Crystal record: LaZrCu (Cmcm)

The starting structure is a calculated one from the Alexandria database (agm003062431).

We optimised the atoms and lattice with plane-wave r2SCAN in our DFT code, keeping the symmetry. We then ran the hybrid HSE06 (our DFT code) on the result. For comparison we relaxed it with PBEsol (our DFT code) and the machine-learned potential PET-MAD-S 1.6.

Computing times, on virtual CPUs of a shared Intel Xeon server
Method | k-points | One run
r2SCAN (our DFT code) | 10×7×10 | 2 min on 1 CPU
r2SCAN (VASP) | 10×7×10 | not given
PBEsol (our DFT code) | 10×7×10 | 71 s on 1 CPU
r2SCAN+D3(BJ) (our DFT code) | 10×7×10 | 79 s on 2 CPUs
HSE06 (our DFT code) | 10×7×10 | 79 s on 12 CPUs
HISS (our DFT code) | 10×7×10 | 90 s on 12 CPUs
PET-MAD-S 1.6 | n/a | under 1 s on 1 CPU
One run is the wall time to compute the 6-atom cell from scratch, at fixed geometry with those k-points, plus any analysis of its bands, orbitals and charges, which differs between methods.

HSE06 tends to make a metal's bands too wide and its moments too large, so a GGA is often nearer to measurement. The density of states is a broadened average over interpolated bands, and can be 20% or more from the value at the Fermi level itself.

Property | Method and value
Formation energy (eV/atom) | r2SCAN gives −0.042, PBEsol gives −0.033, PET-MAD-S 1.6 gives −0.056
Volume per atom (Å³) | r2SCAN gives 23.62, PBEsol gives 22.29, PET-MAD-S 1.6 gives 23.22
Bulk modulus (GPa) | PBEsol gives 57, PET-MAD-S 1.6 gives 59
Density of states at E_F (states/eV per atom) | r2SCAN gives 0.94, HSE06 gives 0.79, PBEsol gives 1.01
Shear modulus (GPa) | PBEsol gives 24, PET-MAD-S 1.6 gives 23
Debye temperature from elasticity (K) | PBEsol gives 217, PET-MAD-S 1.6 gives 211
Highest phonon at Γ (cm⁻¹) | PBEsol gives 195, PET-MAD-S 1.6 gives 179

It has no band gap in r2SCAN, and the states at the Fermi level are mainly Zr d and La d. It has none in HSE06 or HISS either.

At 0 K, PBEsol finds no imaginary vibration at the zone centre.

The crystal is orthorhombic (Cmcm). Its primitive cell in fractional coordinates:
a, b, c = 3.454, 5.056, 8.297 Å; α, β, γ = 90°, 77.99°, 90°
Cu 0.3938 0.75 0.2124
Cu 0.6062 0.25 0.7876
Zr 0.7671 0.75 0.4657
Zr 0.2329 0.25 0.5343
La 0.0738 0.75 0.8523
La 0.9262 0.25 0.1477